Relaxed structures: Sr2CdWO6

The crystal structure of Sr2CdWO6 was changed from I4/m to Fm-3m, Pmmn or Pmm2. The composition was held, and the atoms and the lattice relaxed within each structure's symmetry.

Sr2CdWO6 (I4/m), unstable to distortion according to a learned potential, relaxed in r2SCAN:
{"group": "I4/m", "cell": {"a": 5.724, "c": 8.326}, "sites": [["Cd", "2b", 0, 0, 0.5], ["O", "4e", 0, 0, 0.2309], ["O", "8h", 0.1643, 0.7082, 0], ["Sr", "4d", 0, 0.5, 0.25], ["W", "2a", 0, 0, 0]]}

Sr2CdWO6 (I4/m), unstable to distortion according to a learned potential, relaxed in PBEsol:
{"group": "I4/m", "cell": {"a": 5.696, "c": 8.296}, "sites": [["Cd", "2b", 0, 0, 0.5], ["O", "4e", 0, 0, 0.2316], ["O", "8h", 0.1616, 0.7047, 0], ["Sr", "4d", 0, 0.5, 0.25], ["W", "2a", 0, 0, 0]]}

Sr2CdWO6 (Fm-3m), unstable to distortion according to a learned potential, relaxed in r2SCAN:
{"group": "Fm-3m", "cell": {"a": 8.227}, "sites": [["Cd", "4b", 0, 0, 0.5], ["O", "24e", 0, 0, 0.2318], ["Sr", "8c", 0.25, 0.25, 0.25], ["W", "4a", 0, 0, 0]]}

Sr2CdWO6 (Fm-3m), unstable to distortion according to a learned potential, relaxed in PBEsol:
{"group": "Fm-3m", "cell": {"a": 8.2}, "sites": [["Cd", "4b", 0, 0, 0.5], ["O", "24e", 0, 0, 0.2325], ["Sr", "8c", 0.25, 0.25, 0.25], ["W", "4a", 0, 0, 0]]}

Sr2CdWO6 (Pmmn), unstable to distortion according to a learned potential, relaxed in r2SCAN:
{"group": "Pmmn", "origin": 2, "cell": {"a": 5.783, "b": 8.21, "c": 5.885}, "sites": [["Cd", "2b", 0.25, 0.75, 0.7371], ["O", "4e", 0.25, 0.018, 0.7713], ["O", "4f", 0.0131, 0.25, 0.5344], ["O", "4f", 0.0183, 0.25, 0.9919], ["Sr", "4e", 0.25, 0.5052, 0.2228], ["W", "2a", 0.25, 0.25, 0.7544]]}

Sr2CdWO6 (Pmmn), unstable to distortion according to a learned potential, relaxed in PBEsol:
{"group": "Pmmn", "origin": 2, "cell": {"a": 5.713, "b": 8.169, "c": 5.965}, "sites": [["Cd", "2b", 0.25, 0.75, 0.7261], ["O", "4e", 0.25, 0.0168, 0.7809], ["O", "4f", 0.0056, 0.25, 0.551], ["O", "4f", 0.0174, 0.25, 0.0003], ["Sr", "4e", 0.25, 0.5132, 0.2072], ["W", "2a", 0.25, 0.25, 0.761]]}

Sr2CdWO6 (Imm2), unstable to distortion according to a learned potential, relaxed in PBEsol:
{"group": "Imm2", "cell": {"a": 5.783, "b": 8.189, "c": 5.866}, "sites": [["Cd", "2b", 0, 0.5, 0.0113], ["O", "4c", 0.2238, 0, 0.2638], ["O", "4c", 0.242, 0, 0.8024], ["O", "4d", 0, 0.2326, 0.0348], ["Sr", "4d", 0, 0.25, 0.4788], ["W", "2a", 0, 0, 0.0191]]}
